Relaxed structures: LaAlGe

In LaAlGe, every Ge atom was replaced by Si or Sn. Each began in the structure of LaAlGe, and the atoms and the lattice relaxed within its symmetry.

LaAlGe (P-6m2), relaxed in AM05+SOC (VASP):
{"group": "P-6m2", "cell": {"a": 4.298, "c": 4.28}, "sites": [["Al", "1b", 0, 0, 0.5], ["Ge", "1d", "1/3", "2/3", 0.5], ["La", "1e", "2/3", "1/3", 0]]}

LaAlGe (P-6m2), relaxed in MS1 (VASP):
{"group": "P-6m2", "cell": {"a": 4.307, "c": 4.341}, "sites": [["Al", "1b", 0, 0, 0.5], ["Ge", "1d", "1/3", "2/3", 0.5], ["La", "1e", "2/3", "1/3", 0]]}

LaAlGe (P-6m2), relaxed in HISS (our DFT code):
{"group": "P-6m2", "cell": {"a": 4.269, "c": 4.433}, "sites": [["Al", "1b", 0, 0, 0.5], ["Ge", "1d", "1/3", "2/3", 0.5], ["La", "1e", "2/3", "1/3", 0]]}

LaAlSi (P-6m2), relaxed in AM05+SOC (VASP):
{"group": "P-6m2", "cell": {"a": 4.239, "c": 4.276}, "sites": [["Al", "1b", 0, 0, 0.5], ["La", "1e", "2/3", "1/3", 0], ["Si", "1d", "1/3", "2/3", 0.5]]}

LaAlSi (P-6m2), relaxed in MS1 (VASP):
{"group": "P-6m2", "cell": {"a": 4.229, "c": 4.429}, "sites": [["Al", "1b", 0, 0, 0.5], ["La", "1e", "2/3", "1/3", 0], ["Si", "1d", "1/3", "2/3", 0.5]]}

LaAlSi (P-6m2), relaxed in HSE06 (our DFT code):
{"group": "P-6m2", "cell": {"a": 4.237, "c": 4.396}, "sites": [["Al", "1b", 0, 0, 0.5], ["La", "1e", "2/3", "1/3", 0], ["Si", "1d", "1/3", "2/3", 0.5]]}

LaAlSi (P-6m2), relaxed in HISS (our DFT code):
{"group": "P-6m2", "cell": {"a": 4.225, "c": 4.414}, "sites": [["Al", "1b", 0, 0, 0.5], ["La", "1e", "2/3", "1/3", 0], ["Si", "1d", "1/3", "2/3", 0.5]]}

LaAlSi (P-6m2), relaxed in LDA (CP2K):
{"group": "P-6m2", "cell": {"a": 4.196, "c": 4.296}, "sites": [["Al", "1b", 0, 0, 0.5], ["La", "1e", "2/3", "1/3", 0], ["Si", "1d", "1/3", "2/3", 0.5]]}

LaAlSn (P-6m2), relaxed in PBEsol (our DFT code):
{"group": "P-6m2", "cell": {"a": 4.572, "c": 4.262}, "sites": [["Al", "1b", 0, 0, 0.5], ["La", "1e", "2/3", "1/3", 0], ["Sn", "1d", "1/3", "2/3", 0.5]]}

LaAlSn (P-6m2), relaxed in AM05+SOC (VASP):
{"group": "P-6m2", "cell": {"a": 4.586, "c": 4.24}, "sites": [["Al", "1b", 0, 0, 0.5], ["La", "1e", "2/3", "1/3", 0], ["Sn", "1d", "1/3", "2/3", 0.5]]}

LaAlSn (P-6m2), relaxed in MS1 (VASP):
{"group": "P-6m2", "cell": {"a": 4.587, "c": 4.337}, "sites": [["Al", "1b", 0, 0, 0.5], ["La", "1e", "2/3", "1/3", 0], ["Sn", "1d", "1/3", "2/3", 0.5]]}

LaAlSn (P-6m2), relaxed in HSE06 (our DFT code):
{"group": "P-6m2", "cell": {"a": 4.572, "c": 4.385}, "sites": [["Al", "1b", 0, 0, 0.5], ["La", "1e", "2/3", "1/3", 0], ["Sn", "1d", "1/3", "2/3", 0.5]]}

LaAlSn (P-6m2), relaxed in HISS (our DFT code):
{"group": "P-6m2", "cell": {"a": 4.551, "c": 4.413}, "sites": [["Al", "1b", 0, 0, 0.5], ["La", "1e", "2/3", "1/3", 0], ["Sn", "1d", "1/3", "2/3", 0.5]]}

LaAlSn (P-6m2), relaxed in LDA (CP2K):
{"group": "P-6m2", "cell": {"a": 4.506, "c": 4.292}, "sites": [["Al", "1b", 0, 0, 0.5], ["La", "1e", "2/3", "1/3", 0], ["Sn", "1d", "1/3", "2/3", 0.5]]}

LaAlSi (P-6m2), held on the lattice of LaAlGe, relaxed in PBEsol (our DFT code):
{"group": "P-6m2", "cell": {"a": 4.286, "c": 4.301}, "sites": [["Al", "1b", 0, 0, 0.5], ["La", "1e", "2/3", "1/3", 0], ["Si", "1d", "1/3", "2/3", 0.5]]}

LaAlSi (P-6m2), held on the lattice of LaAlGe, relaxed in AM05+SOC (VASP):
{"group": "P-6m2", "cell": {"a": 4.298, "c": 4.28}, "sites": [["Al", "1b", 0, 0, 0.5], ["La", "1e", "2/3", "1/3", 0], ["Si", "1d", "1/3", "2/3", 0.5]]}

LaAlSi (P-6m2), held on the lattice of LaAlGe, relaxed in MS1 (VASP):
{"group": "P-6m2", "cell": {"a": 4.307, "c": 4.342}, "sites": [["Al", "1b", 0, 0, 0.5], ["La", "1e", "2/3", "1/3", 0], ["Si", "1d", "1/3", "2/3", 0.5]]}

LaAlSi (P-6m2), held on the lattice of LaAlGe, relaxed in r2SCAN (our DFT code):
{"group": "P-6m2", "cell": {"a": 4.285, "c": 4.464}, "sites": [["Al", "1b", 0, 0, 0.5], ["La", "1e", "2/3", "1/3", 0], ["Si", "1d", "1/3", "2/3", 0.5]]}

LaAlSi (P-6m2), held on the lattice of LaAlGe, relaxed in HSE06 (our DFT code):
{"group": "P-6m2", "cell": {"a": 4.288, "c": 4.413}, "sites": [["Al", "1b", 0, 0, 0.5], ["La", "1e", "2/3", "1/3", 0], ["Si", "1d", "1/3", "2/3", 0.5]]}

LaAlSi (P-6m2), held on the lattice of LaAlGe, relaxed in HISS (our DFT code):
{"group": "P-6m2", "cell": {"a": 4.269, "c": 4.433}, "sites": [["Al", "1b", 0, 0, 0.5], ["La", "1e", "2/3", "1/3", 0], ["Si", "1d", "1/3", "2/3", 0.5]]}

LaAlSi (P-6m2), held on the lattice of LaAlGe, relaxed in LDA (CP2K):
{"group": "P-6m2", "cell": {"a": 4.235, "c": 4.308}, "sites": [["Al", "1b", 0, 0, 0.5], ["La", "1e", "2/3", "1/3", 0], ["Si", "1d", "1/3", "2/3", 0.5]]}
